Relaxed structures from a DFT study of Y on Ge's site in Ge (Fd-3m)

They can include metastable forms and reference structures, such as a clean host or a free molecule. Learned potentials proposed many of the starting structures, and made any amorphous part.

A periodic cell (Ge53Y, charge -1), relaxed in r2SCAN:
54
Lattice="8.5147 -8.5147 0 8.5147 0 8.5147 0 -8.5147 8.5147" pbc="T T T"
Y 9.73 -8.362 1.509
Ge 7.835 -6.38 2.003
Ge 4.926 -3.51 2.043
Ge 3.039 -1.615 3.054
Ge 6.351 -7.704 3.487
Ge 3.513 -4.924 3.525
Ge 9.126 -10.648 3.57
Ge 7.731 -9.144 4.924
Ge 4.915 -6.36 4.922
Ge 10.563 -6.298 4.928
Ge 7.775 -3.486 4.916
Ge 2.056 -3.593 5.022
Ge 4.992 -0.634 5.004
Ge 6.367 -10.629 6.344
Ge 6.351 -4.927 6.329
Ge 12.042 -10.622 6.373
Ge 9.198 -7.772 6.361
Ge 3.496 -7.734 6.353
Ge 9.21 -13.553 6.457
Ge 4.947 -9.172 7.713
Ge 10.587 -3.532 7.705
Ge 7.781 -12.057 7.768
Ge 10.622 -9.195 7.777
Ge 13.487 -6.36 7.764
Ge 7.766 -6.348 7.761
Ge 4.946 -3.531 7.781
Ge 1.958 -6.582 7.901
Ge 7.992 -0.555 7.869
Ge 11.992 -13.498 9.103
Ge 3.469 -10.576 9.1
Ge 14.922 -10.575 9.097
Ge 6.372 -13.466 9.209
Ge 9.2 -10.627 9.195
Ge 6.358 -7.786 9.191
Ge 12.056 -7.774 9.193
Ge 9.209 -4.941 9.189
Ge 10.632 -12.064 10.582
Ge 7.782 -9.202 10.609
Ge 13.502 -9.199 10.577
Ge 10.626 -6.362 10.608
Ge 4.934 -6.333 10.572
Ge 7.757 -3.515 10.569
Ge 14.889 -13.466 12.036
Ge 9.137 -13.422 12.008
Ge 6.337 -10.602 12.034
Ge 12.047 -10.609 11.98
Ge 9.21 -7.787 12.042
Ge 12.045 -16.212 12.071
Ge 13.455 -12.029 13.412
Ge 10.643 -9.217 13.439
Ge 7.788 -6.368 13.458
Ge 12.056 -13.458 14.857
Ge 9.159 -10.594 14.858
Ge 14.963 -16.311 14.956

A periodic cell (Ge53Y, charge +1), relaxed in r2SCAN:
54
Lattice="8.5147 -8.5147 0 8.5147 0 8.5147 0 -8.5147 8.5147" pbc="T T T"
Y 9.085 -7.649 1.843
Ge 2.474 -1.052 2.053
Ge 5.136 -3.717 2.265
Ge 7.142 -5.724 2.458
Ge 9.283 -10.696 3.467
Ge 6.235 -7.768 3.554
Ge 3.515 -5.032 3.595
Ge 7.862 -9.175 4.822
Ge 10.593 -6.446 4.819
Ge 2.133 -3.576 4.991
Ge 5.003 -0.713 4.994
Ge 4.855 -6.425 5.112
Ge 7.839 -3.436 5.121
Ge 6.411 -10.612 6.232
Ge 9.221 -7.8 6.339
Ge 9.273 -13.565 6.403
Ge 12.08 -10.657 6.371
Ge 6.373 -4.96 6.392
Ge 3.433 -7.836 6.524
Ge 7.89 -11.975 7.646
Ge 13.404 -6.464 7.644
Ge 5.028 -9.253 7.746
Ge 10.648 -9.222 7.744
Ge 10.671 -3.616 7.743
Ge 7.808 -6.392 7.769
Ge 4.963 -3.553 7.815
Ge 1.898 -6.576 8.002
Ge 7.988 -0.484 8.014
Ge 6.367 -13.452 8.855
Ge 12.012 -13.531 9.124
Ge 3.795 -10.894 9.105
Ge 14.946 -10.602 9.122
Ge 9.229 -10.619 9.194
Ge 6.402 -7.82 9.2
Ge 12.047 -7.801 9.192
Ge 9.237 -4.985 9.199
Ge 10.667 -12.049 10.563
Ge 7.823 -9.216 10.627
Ge 13.471 -9.242 10.562
Ge 4.967 -6.375 10.564
Ge 10.633 -6.405 10.626
Ge 7.795 -3.549 10.564
Ge 12.121 -16.382 11.983
Ge 14.921 -13.501 11.995
Ge 12.046 -10.621 12.034
Ge 9.188 -13.325 12.072
Ge 6.454 -10.613 12.111
Ge 9.229 -7.811 12.079
Ge 13.491 -12.071 13.371
Ge 10.646 -9.232 13.495
Ge 7.799 -6.38 13.461
Ge 12.034 -13.508 14.743
Ge 14.99 -16.368 14.919
Ge 9.253 -10.53 15.047

A periodic cell (Ge53Y, atomic moments summing to 0.7 μB), relaxed in r2SCAN:
54
Lattice="8.5147 -8.5147 0 8.5147 0 8.5147 0 -8.5147 8.5147" pbc="T T T"
Y 8.867 -7.455 1.636
Ge 2.271 -0.842 2.031
Ge 5.074 -3.656 2.1
Ge 7.02 -5.603 2.831
Ge 9.292 -10.681 3.486
Ge 3.564 -5.008 3.532
Ge 6.314 -7.88 3.576
Ge 7.876 -9.255 4.908
Ge 10.679 -6.46 4.911
Ge 2.148 -3.593 4.941
Ge 5.02 -0.727 4.939
Ge 4.888 -6.446 5.039
Ge 7.868 -3.474 5.04
Ge 12.089 -10.663 6.339
Ge 6.398 -10.641 6.319
Ge 9.288 -13.538 6.368
Ge 9.238 -7.819 6.368
Ge 6.399 -4.981 6.35
Ge 3.454 -7.81 6.481
Ge 7.869 -12.045 7.695
Ge 13.47 -6.453 7.691
Ge 4.979 -9.242 7.767
Ge 10.669 -9.249 7.762
Ge 7.815 -6.397 7.775
Ge 4.986 -3.569 7.771
Ge 10.665 -3.565 7.771
Ge 1.932 -6.528 7.934
Ge 7.95 -0.517 7.935
Ge 6.463 -13.558 9.019
Ge 12.038 -13.53 9.107
Ge 14.951 -10.621 9.104
Ge 3.652 -10.746 9.175
Ge 9.23 -10.646 9.194
Ge 6.395 -7.821 9.194
Ge 12.069 -7.809 9.192
Ge 9.239 -4.977 9.196
Ge 10.688 -12.064 10.565
Ge 13.486 -9.269 10.561
Ge 7.816 -9.231 10.614
Ge 4.961 -6.386 10.577
Ge 10.649 -6.401 10.613
Ge 7.808 -3.538 10.578
Ge 12.109 -16.385 12.003
Ge 14.922 -13.499 11.999
Ge 6.429 -10.667 12.048
Ge 9.233 -7.816 12.048
Ge 9.303 -13.419 12.089
Ge 12.064 -10.641 12.052
Ge 13.503 -12.083 13.415
Ge 10.645 -9.229 13.481
Ge 7.811 -6.391 13.45
Ge 12.066 -13.494 14.834
Ge 14.962 -16.384 14.882
Ge 9.233 -10.557 15

A periodic cell (Ge53Y, charge -2, atomic moments summing to 0.6 μB), relaxed in r2SCAN:
54
Lattice="8.5147 -8.5147 0 8.5147 0 8.5147 0 -8.5147 8.5147" pbc="T T T"
Y 9.857 -8.475 1.476
Ge 7.913 -6.458 1.957
Ge 4.915 -3.507 2.029
Ge 3.044 -1.601 3.051
Ge 6.381 -7.701 3.473
Ge 3.532 -4.929 3.53
Ge 9.137 -10.656 3.598
Ge 7.741 -9.149 4.919
Ge 4.931 -6.377 4.917
Ge 10.568 -6.276 4.94
Ge 7.774 -3.49 4.906
Ge 2.079 -3.584 5.023
Ge 4.962 -0.635 5.002
Ge 6.378 -10.616 6.347
Ge 6.351 -4.926 6.335
Ge 12.056 -10.634 6.398
Ge 9.202 -7.77 6.36
Ge 3.495 -7.726 6.36
Ge 9.217 -13.54 6.451
Ge 4.938 -9.179 7.712
Ge 10.588 -3.519 7.693
Ge 7.774 -12.061 7.772
Ge 10.623 -9.196 7.783
Ge 7.766 -6.352 7.767
Ge 13.487 -6.348 7.766
Ge 4.955 -3.536 7.814
Ge 1.934 -6.583 7.905
Ge 8.001 -0.515 7.875
Ge 11.987 -13.513 9.114
Ge 3.44 -10.573 9.076
Ge 14.94 -10.559 9.101
Ge 6.398 -13.495 9.232
Ge 9.199 -10.632 9.2
Ge 6.346 -7.791 9.196
Ge 12.061 -7.772 9.196
Ge 9.213 -4.934 9.184
Ge 10.63 -12.073 10.593
Ge 7.776 -9.205 10.614
Ge 13.508 -9.2 10.585
Ge 10.629 -6.357 10.61
Ge 4.919 -6.348 10.595
Ge 7.77 -3.503 10.575
Ge 14.891 -13.462 12.024
Ge 9.123 -13.447 12
Ge 6.321 -10.606 12.037
Ge 12.048 -10.611 11.987
Ge 9.206 -7.782 12.045
Ge 12.004 -16.2 12.105
Ge 13.458 -12.032 13.424
Ge 10.641 -9.215 13.445
Ge 7.779 -6.359 13.463
Ge 12.04 -13.458 14.87
Ge 9.141 -10.586 14.861
Ge 14.943 -16.311 14.953

A periodic cell (Ge127Y, charge -1), relaxed in r2SCAN:
128
Lattice="11.353 -11.353 0 11.353 0 11.353 0 -11.353 11.353" pbc="T T T"
Y 12.572 -11.197 1.471
Ge 10.671 -9.236 2.057
Ge 7.811 -6.391 2.138
Ge 4.965 -3.547 2.064
Ge 3.031 -1.61 3.032
Ge 9.2 -10.564 3.537
Ge 3.536 -4.945 3.543
Ge 11.974 -13.499 3.581
Ge 6.367 -7.794 3.556
Ge 10.591 -12.007 4.968
Ge 7.771 -9.214 4.981
Ge 13.427 -9.168 4.971
Ge 4.945 -6.375 4.961
Ge 10.629 -6.35 4.981
Ge 2.071 -3.587 5.016
Ge 7.79 -3.525 4.96
Ge 4.995 -0.651 5.009
Ge 9.221 -13.484 6.383
Ge 14.891 -13.474 6.385
Ge 6.377 -10.646 6.39
Ge 12.059 -10.639 6.398
Ge 3.539 -7.8 6.391
Ge 9.21 -7.792 6.387
Ge 6.375 -4.958 6.383
Ge 12.052 -16.374 6.456
Ge 10.635 -14.905 7.809
Ge 7.804 -12.066 7.8
Ge 13.482 -12.062 7.811
Ge 4.96 -9.227 7.79
Ge 10.634 -9.214 7.803
Ge 16.326 -9.215 7.809
Ge 7.793 -6.38 7.808
Ge 13.483 -6.384 7.799
Ge 4.959 -3.541 7.806
Ge 10.641 -3.547 7.785
Ge 2.119 -6.438 7.865
Ge 7.851 -0.703 7.859
Ge 9.226 -16.326 9.228
Ge 14.896 -16.317 9.23
Ge 6.39 -13.487 9.221
Ge 12.055 -13.479 9.226
Ge 17.735 -13.479 9.23
Ge 3.53 -10.591 9.223
Ge 9.216 -10.639 9.225
Ge 14.899 -10.636 9.226
Ge 6.368 -7.801 9.222
Ge 12.059 -7.799 9.225
Ge 9.215 -4.954 9.219
Ge 12.089 -19.228 9.296
Ge 10.646 -17.755 10.646
Ge 7.806 -14.911 10.639
Ge 13.47 -14.901 10.645
Ge 10.633 -12.061 10.641
Ge 4.972 -12.03 10.589
Ge 16.321 -12.05 10.645
Ge 7.793 -9.219 10.639
Ge 13.481 -9.216 10.642
Ge 19.175 -9.226 10.646
Ge 4.96 -6.379 10.649
Ge 10.638 -6.375 10.637
Ge 16.331 -6.388 10.637
Ge 13.447 -3.558 10.585
Ge 7.793 -3.548 10.647
Ge 10.796 -0.617 10.73
Ge 2.025 -9.386 10.757
Ge 14.863 -19.177 11.995
Ge 3.513 -13.454 11.961
Ge 20.594 -13.448 11.989
Ge 9.223 -19.155 12.085
Ge 6.411 -16.348 12.058
Ge 12.06 -16.331 12.071
Ge 17.736 -16.322 12.063
Ge 9.213 -13.482 12.064
Ge 14.896 -13.476 12.058
Ge 6.377 -10.645 12.064
Ge 12.055 -10.638 12.061
Ge 17.752 -10.642 12.072
Ge 9.218 -7.8 12.06
Ge 14.901 -7.796 12.063
Ge 12.064 -4.962 12.063
Ge 4.963 -9.181 13.446
Ge 10.601 -3.544 13.443
Ge 13.481 -17.764 13.474
Ge 10.64 -14.899 13.474
Ge 16.319 -14.897 13.474
Ge 7.798 -12.063 13.482
Ge 13.477 -12.057 13.477
Ge 19.189 -12.061 13.472
Ge 10.636 -9.22 13.48
Ge 16.32 -9.221 13.474
Ge 7.803 -6.386 13.489
Ge 13.482 -6.383 13.482
Ge 14.905 -21.905 14.924
Ge 17.741 -19.162 14.913
Ge 11.989 -19.127 14.896
Ge 9.21 -16.299 14.91
Ge 14.891 -16.323 14.884
Ge 20.581 -16.324 14.911
Ge 6.359 -13.47 14.897
Ge 12.053 -13.476 14.901
Ge 17.747 -13.472 14.883
Ge 9.218 -10.643 14.904
Ge 14.897 -10.635 14.901
Ge 12.061 -7.804 14.903
Ge 16.315 -17.733 16.31
Ge 13.482 -14.899 16.309
Ge 19.154 -14.897 16.309
Ge 10.643 -12.053 16.324
Ge 16.322 -12.064 16.308
Ge 7.806 -9.229 16.331
Ge 13.473 -9.226 16.325
Ge 10.646 -6.391 16.329
Ge 14.902 -19.154 17.738
Ge 20.583 -19.166 17.747
Ge 12.063 -16.312 17.741
Ge 17.738 -16.319 17.736
Ge 9.217 -13.475 17.742
Ge 14.895 -13.475 17.732
Ge 17.785 -21.989 17.807
Ge 12.066 -10.648 17.759
Ge 16.317 -14.898 19.147
Ge 19.159 -17.739 19.151
Ge 13.491 -12.069 19.172
Ge 10.647 -9.227 19.18
Ge 20.639 -22.023 20.639
Ge 17.746 -19.161 20.581
Ge 14.905 -16.326 20.572
Ge 12.011 -13.474 20.564

A periodic cell (Ge127Y, atomic moments summing to 0.7 μB), relaxed in r2SCAN:
128
Lattice="11.353 -11.353 0 11.353 0 11.353 0 -11.353 11.353" pbc="T T T"
Y 11.694 -10.282 1.612
Ge 2.256 -0.827 2.043
Ge 7.85 -6.428 2.106
Ge 5.017 -3.592 2.154
Ge 9.85 -8.428 2.84
Ge 12.128 -13.506 3.515
Ge 9.164 -10.705 3.59
Ge 6.395 -7.824 3.552
Ge 3.557 -4.988 3.554
Ge 10.701 -12.088 4.953
Ge 7.748 -9.263 5.033
Ge 13.515 -9.279 4.955
Ge 4.976 -6.407 4.972
Ge 10.687 -6.33 5.033
Ge 2.143 -3.575 4.982
Ge 7.832 -3.557 4.972
Ge 5.001 -0.722 4.984
Ge 12.066 -16.334 6.387
Ge 9.228 -13.482 6.364
Ge 14.914 -13.492 6.382
Ge 12.068 -10.645 6.396
Ge 3.553 -7.821 6.395
Ge 9.228 -7.806 6.383
Ge 6.395 -4.974 6.384
Ge 6.332 -10.659 6.463
Ge 10.649 -14.898 7.784
Ge 7.813 -12.075 7.805
Ge 13.495 -12.073 7.801
Ge 10.643 -9.222 7.806
Ge 16.321 -9.228 7.785
Ge 2.133 -6.401 7.799
Ge 7.813 -6.392 7.81
Ge 13.499 -6.391 7.804
Ge 4.977 -3.557 7.808
Ge 7.823 -0.715 7.797
Ge 4.917 -9.237 7.874
Ge 10.657 -3.496 7.874
Ge 12.12 -19.191 9.231
Ge 9.227 -16.309 9.206
Ge 14.906 -16.332 9.219
Ge 6.394 -13.486 9.222
Ge 12.062 -13.484 9.217
Ge 17.752 -13.485 9.219
Ge 9.229 -10.649 9.224
Ge 14.905 -10.641 9.217
Ge 6.383 -7.803 9.231
Ge 12.071 -7.807 9.222
Ge 9.224 -4.964 9.232
Ge 3.475 -10.617 9.309
Ge 10.695 -17.715 10.574
Ge 7.806 -14.908 10.643
Ge 13.486 -14.904 10.63
Ge 4.977 -12.058 10.634
Ge 10.647 -12.068 10.642
Ge 16.326 -12.064 10.63
Ge 19.138 -9.275 10.572
Ge 7.807 -9.229 10.639
Ge 13.49 -9.224 10.641
Ge 10.651 -6.388 10.639
Ge 16.33 -6.383 10.641
Ge 13.482 -3.555 10.634
Ge 4.974 -6.383 10.653
Ge 7.803 -3.555 10.652
Ge 1.96 -9.335 10.787
Ge 10.752 -0.542 10.783
Ge 9.249 -19.181 11.896
Ge 14.884 -19.191 11.995
Ge 3.646 -13.577 12.028
Ge 20.612 -13.466 11.993
Ge 6.403 -16.335 12.063
Ge 12.066 -16.317 12.06
Ge 17.738 -16.318 12.067
Ge 9.228 -13.49 12.063
Ge 14.903 -13.482 12.052
Ge 6.388 -10.644 12.067
Ge 12.071 -10.648 12.061
Ge 17.739 -10.645 12.06
Ge 9.23 -7.81 12.057
Ge 14.912 -7.806 12.062
Ge 12.065 -4.967 12.065
Ge 13.525 -17.731 13.441
Ge 19.155 -12.103 13.439
Ge 10.651 -14.901 13.481
Ge 16.317 -14.894 13.482
Ge 7.815 -12.063 13.477
Ge 13.489 -12.067 13.479
Ge 4.957 -9.216 13.463
Ge 10.65 -9.228 13.477
Ge 16.322 -9.229 13.481
Ge 7.811 -6.389 13.474
Ge 13.485 -6.392 13.476
Ge 10.64 -3.534 13.462
Ge 14.934 -22.059 14.872
Ge 17.739 -19.164 14.887
Ge 12.131 -19.101 14.941
Ge 9.248 -16.331 14.905
Ge 14.9 -16.311 14.91
Ge 20.586 -16.317 14.886
Ge 6.414 -13.49 14.909
Ge 12.068 -13.483 14.905
Ge 17.733 -13.477 14.911
Ge 9.233 -10.647 14.903
Ge 14.903 -10.647 14.905
Ge 12.069 -7.81 14.902
Ge 16.329 -17.737 16.306
Ge 13.483 -14.895 16.335
Ge 19.162 -14.905 16.304
Ge 10.657 -12.06 16.325
Ge 16.316 -12.06 16.334
Ge 7.809 -9.222 16.311
Ge 13.481 -9.235 16.326
Ge 10.644 -6.387 16.31
Ge 17.758 -21.999 17.741
Ge 14.906 -19.16 17.717
Ge 20.587 -19.165 17.735
Ge 17.745 -16.32 17.736
Ge 9.244 -13.487 17.746
Ge 12.081 -16.265 17.816
Ge 14.896 -13.474 17.756
Ge 12.064 -10.643 17.761
Ge 19.165 -17.743 19.146
Ge 16.326 -14.902 19.153
Ge 13.48 -12.059 19.192
Ge 10.641 -9.22 19.175
Ge 20.61 -22.055 20.581
Ge 17.731 -19.159 20.56
Ge 14.909 -16.324 20.573
Ge 12.038 -13.408 20.663

A periodic cell (Ge127Y, charge -1), relaxed in r2SCAN:
128
Lattice="11.353 -11.353 0 11.353 0 11.353 0 -11.353 11.353" pbc="T T T"
Y 12.566 -11.183 1.396
Ge 10.671 -9.246 2.053
Ge 7.813 -6.394 2.133
Ge 4.974 -3.556 2.067
Ge 3.004 -1.584 2.997
Ge 9.208 -10.576 3.524
Ge 3.532 -4.943 3.536
Ge 11.972 -13.502 3.572
Ge 6.376 -7.794 3.551
Ge 10.592 -12.022 4.971
Ge 7.787 -9.217 4.977
Ge 13.441 -9.173 4.971
Ge 4.949 -6.369 4.961
Ge 10.635 -6.366 4.977
Ge 2.07 -3.585 5.01
Ge 7.784 -3.532 4.962
Ge 4.998 -0.652 5.004
Ge 12.049 -16.373 6.447
Ge 9.217 -13.482 6.388
Ge 14.888 -13.469 6.369
Ge 6.381 -10.641 6.385
Ge 12.054 -10.634 6.386
Ge 3.539 -7.794 6.387
Ge 9.21 -7.791 6.384
Ge 6.374 -4.958 6.384
Ge 10.635 -14.907 7.815
Ge 7.802 -12.063 7.807
Ge 13.477 -12.059 7.805
Ge 4.968 -9.219 7.79
Ge 10.633 -9.214 7.805
Ge 16.324 -9.217 7.813
Ge 7.796 -6.378 7.81
Ge 13.48 -6.383 7.806
Ge 10.637 -3.551 7.79
Ge 4.951 -3.537 7.8
Ge 2.117 -6.431 7.862
Ge 7.839 -0.703 7.854
Ge 9.23 -16.33 9.231
Ge 14.895 -16.315 9.225
Ge 6.39 -13.488 9.22
Ge 12.058 -13.479 9.223
Ge 17.729 -13.48 9.225
Ge 3.532 -10.587 9.217
Ge 9.219 -10.639 9.224
Ge 14.898 -10.64 9.222
Ge 6.374 -7.797 9.22
Ge 12.058 -7.801 9.224
Ge 9.215 -4.956 9.22
Ge 12.098 -19.226 9.3
Ge 7.809 -14.912 10.642
Ge 10.639 -12.061 10.645
Ge 16.32 -12.054 10.65
Ge 4.972 -12.031 10.594
Ge 7.797 -9.219 10.642
Ge 13.481 -9.221 10.645
Ge 19.176 -9.229 10.648
Ge 4.97 -6.369 10.647
Ge 10.638 -6.378 10.641
Ge 16.33 -6.389 10.641
Ge 7.786 -3.552 10.646
Ge 13.446 -3.552 10.593
Ge 10.649 -17.76 10.65
Ge 13.473 -14.902 10.65
Ge 10.744 -0.656 10.741
Ge 2.079 -9.343 10.76
Ge 14.885 -19.154 12.009
Ge 3.536 -13.472 11.962
Ge 20.569 -13.464 12.008
Ge 9.224 -19.16 12.082
Ge 6.412 -16.345 12.056
Ge 12.056 -16.326 12.067
Ge 17.737 -16.32 12.068
Ge 9.215 -13.478 12.059
Ge 14.895 -13.476 12.06
Ge 6.377 -10.639 12.059
Ge 12.058 -10.64 12.063
Ge 17.745 -10.637 12.066
Ge 9.22 -7.801 12.058
Ge 14.898 -7.795 12.059
Ge 12.057 -4.959 12.06
Ge 13.481 -17.756 13.479
Ge 10.636 -14.899 13.48
Ge 16.317 -14.898 13.483
Ge 7.8 -12.057 13.483
Ge 13.478 -12.06 13.488
Ge 19.172 -12.061 13.479
Ge 4.974 -9.173 13.458
Ge 10.638 -9.22 13.484
Ge 16.317 -9.218 13.48
Ge 7.806 -6.388 13.49
Ge 13.476 -6.382 13.483
Ge 10.592 -3.554 13.455
Ge 14.915 -21.905 14.918
Ge 17.748 -19.157 14.912
Ge 11.996 -19.139 14.88
Ge 9.211 -16.309 14.904
Ge 14.89 -16.321 14.891
Ge 20.576 -16.329 14.91
Ge 6.361 -13.467 14.888
Ge 12.051 -13.478 14.902
Ge 17.739 -13.471 14.892
Ge 9.219 -10.639 14.902
Ge 14.897 -10.634 14.901
Ge 12.057 -7.801 14.902
Ge 16.318 -17.733 16.317
Ge 13.481 -14.898 16.319
Ge 19.154 -14.898 16.315
Ge 10.639 -12.056 16.328
Ge 16.317 -12.062 16.32
Ge 7.814 -9.223 16.341
Ge 13.474 -9.222 16.327
Ge 10.64 -6.396 16.341
Ge 14.901 -19.149 17.741
Ge 12.06 -16.313 17.737
Ge 17.743 -16.322 17.737
Ge 9.211 -13.476 17.739
Ge 14.891 -13.473 17.741
Ge 17.786 -21.986 17.794
Ge 20.59 -19.172 17.759
Ge 12.063 -10.645 17.751
Ge 19.163 -17.743 19.161
Ge 16.319 -14.9 19.152
Ge 13.481 -12.063 19.18
Ge 10.655 -9.237 19.196
Ge 20.63 -22.031 20.639
Ge 17.747 -19.163 20.582
Ge 14.905 -16.323 20.572
Ge 12.002 -13.466 20.567

A periodic cell (Ge127Y, charge +1), relaxed in r2SCAN:
128
Lattice="11.353 -11.353 0 11.353 0 11.353 0 -11.353 11.353" pbc="T T T"
Y 12.036 -10.62 1.646
Ge 7.761 -6.34 2.149
Ge 5.016 -3.594 2.152
Ge 2.541 -1.118 2.296
Ge 10.18 -8.758 2.376
Ge 6.367 -7.806 3.546
Ge 3.548 -4.983 3.548
Ge 12.085 -13.559 3.557
Ge 9.144 -10.637 3.571
Ge 10.677 -12.044 4.939
Ge 13.466 -9.257 4.94
Ge 7.752 -9.202 5.027
Ge 4.962 -6.391 4.986
Ge 10.623 -6.332 5.025
Ge 2.151 -3.596 5.023
Ge 7.812 -3.542 4.987
Ge 5.018 -0.732 5.023
Ge 9.229 -13.481 6.34
Ge 12.058 -16.355 6.419
Ge 14.905 -13.485 6.402
Ge 6.345 -10.649 6.425
Ge 12.066 -10.645 6.394
Ge 3.542 -7.815 6.4
Ge 9.223 -7.802 6.405
Ge 6.387 -4.967 6.391
Ge 10.65 -14.882 7.785
Ge 7.829 -12.06 7.78
Ge 13.487 -12.064 7.814
Ge 10.646 -9.226 7.813
Ge 16.305 -9.227 7.781
Ge 2.131 -6.414 7.84
Ge 7.801 -6.382 7.821
Ge 13.48 -6.408 7.781
Ge 4.974 -3.552 7.818
Ge 10.646 -3.518 7.849
Ge 7.834 -0.71 7.839
Ge 4.938 -9.224 7.851
Ge 9.221 -16.299 9.193
Ge 14.902 -16.323 9.228
Ge 6.411 -13.483 9.19
Ge 12.063 -13.48 9.223
Ge 17.744 -13.482 9.229
Ge 9.229 -10.65 9.223
Ge 14.905 -10.639 9.22
Ge 6.383 -7.803 9.236
Ge 12.069 -7.807 9.223
Ge 9.223 -4.962 9.233
Ge 12.101 -19.213 9.27
Ge 3.49 -10.609 9.28
Ge 10.675 -17.703 10.592
Ge 7.814 -14.892 10.635
Ge 13.485 -14.898 10.641
Ge 10.653 -12.059 10.644
Ge 16.32 -12.062 10.64
Ge 5.005 -12.039 10.594
Ge 19.122 -9.255 10.59
Ge 7.812 -9.227 10.641
Ge 13.482 -9.231 10.641
Ge 10.648 -6.388 10.64
Ge 16.311 -6.393 10.634
Ge 13.46 -3.586 10.593
Ge 4.975 -6.375 10.653
Ge 7.795 -3.556 10.652
Ge 2.022 -9.324 10.802
Ge 10.745 -0.602 10.797
Ge 9.089 -19.024 11.91
Ge 3.695 -13.628 11.916
Ge 14.895 -19.168 12.021
Ge 6.386 -16.319 12.031
Ge 20.589 -13.472 12.018
Ge 12.058 -16.306 12.061
Ge 17.741 -16.32 12.073
Ge 9.23 -13.478 12.058
Ge 14.9 -13.476 12.056
Ge 6.399 -10.649 12.06
Ge 12.066 -10.642 12.066
Ge 17.728 -10.637 12.062
Ge 9.23 -7.808 12.056
Ge 14.898 -7.81 12.058
Ge 12.071 -4.978 12.062
Ge 13.504 -17.723 13.452
Ge 10.65 -14.887 13.483
Ge 16.317 -14.894 13.476
Ge 7.819 -12.06 13.482
Ge 13.486 -12.063 13.481
Ge 19.144 -12.084 13.453
Ge 4.982 -9.208 13.456
Ge 10.646 -9.224 13.482
Ge 16.307 -9.23 13.483
Ge 7.813 -6.392 13.478
Ge 13.482 -6.398 13.483
Ge 10.628 -3.56 13.454
Ge 14.981 -22.018 14.911
Ge 17.752 -19.165 14.898
Ge 12.06 -19.079 14.924
Ge 9.226 -16.3 14.9
Ge 14.897 -16.307 14.899
Ge 20.586 -16.331 14.898
Ge 6.406 -13.479 14.9
Ge 12.066 -13.472 14.906
Ge 17.729 -13.476 14.901
Ge 9.234 -10.644 14.905
Ge 14.894 -10.644 14.908
Ge 12.064 -7.812 14.906
Ge 16.329 -17.735 16.294
Ge 13.483 -14.891 16.327
Ge 19.156 -14.907 16.295
Ge 10.65 -12.058 16.331
Ge 16.311 -12.063 16.329
Ge 7.817 -9.226 16.324
Ge 13.478 -9.229 16.331
Ge 10.646 -6.396 16.326
Ge 14.903 -19.159 17.693
Ge 20.586 -19.166 17.748
Ge 17.74 -16.319 17.726
Ge 17.777 -21.991 17.77
Ge 12.071 -16.278 17.776
Ge 9.236 -13.475 17.754
Ge 14.893 -13.474 17.753
Ge 12.064 -10.644 17.758
Ge 19.158 -17.737 19.144
Ge 16.325 -14.903 19.147
Ge 13.481 -12.06 19.188
Ge 10.647 -9.226 19.184
Ge 17.719 -19.152 20.545
Ge 14.904 -16.342 20.542
Ge 20.632 -22.034 20.621
Ge 12.031 -13.424 20.631

A periodic cell (Ge53Y, charge -1), relaxed in r2SCAN:
54
Lattice="8.5147 -8.5147 0 8.5147 0 8.5147 0 -8.5147 8.5147" pbc="T T T"
Y 8.227 -8.808 1.8
Ge 7.879 -6.164 2.04
Ge 2.354 -0.64 2.043
Ge 4.963 -3.554 2.164
Ge 9.408 -10.697 3.596
Ge 6.335 -7.613 3.592
Ge 3.535 -4.979 3.591
Ge 7.844 -9.181 4.929
Ge 10.675 -6.356 4.92
Ge 7.797 -3.538 4.987
Ge 4.981 -0.717 4.989
Ge 4.839 -6.403 5.098
Ge 2.112 -3.674 5.098
Ge 6.419 -10.606 6.329
Ge 12.065 -10.664 6.401
Ge 9.261 -7.766 6.368
Ge 6.363 -4.965 6.401
Ge 9.227 -13.635 6.547
Ge 3.392 -7.8 6.543
Ge 7.965 -0.553 7.624
Ge 7.817 -12.034 7.747
Ge 4.989 -9.213 7.749
Ge 10.657 -9.208 7.791
Ge 7.818 -6.373 7.793
Ge 13.532 -6.343 7.762
Ge 4.856 -3.658 7.834
Ge 10.686 -3.5 7.761
Ge 1.652 -6.861 8.2
Ge 14.895 -10.645 8.983
Ge 11.886 -13.656 9.143
Ge 6.371 -13.381 9.217
Ge 3.647 -10.663 9.22
Ge 9.232 -10.638 9.215
Ge 6.388 -7.798 9.216
Ge 12.095 -7.758 9.185
Ge 9.268 -4.933 9.186
Ge 10.683 -12.066 10.595
Ge 7.815 -9.214 10.629
Ge 13.531 -9.179 10.581
Ge 10.658 -6.369 10.621
Ge 4.962 -6.348 10.597
Ge 7.845 -3.496 10.58
Ge 14.932 -13.439 11.985
Ge 12.104 -10.609 11.985
Ge 12.153 -16.31 12.088
Ge 9.236 -13.393 12.087
Ge 6.398 -10.633 12.075
Ge 9.238 -7.79 12.055
Ge 13.519 -12.023 13.406
Ge 10.705 -9.206 13.43
Ge 7.823 -6.321 13.43
Ge 14.921 -16.29 14.824
Ge 9.253 -10.628 14.824
Ge 12.104 -13.441 14.858
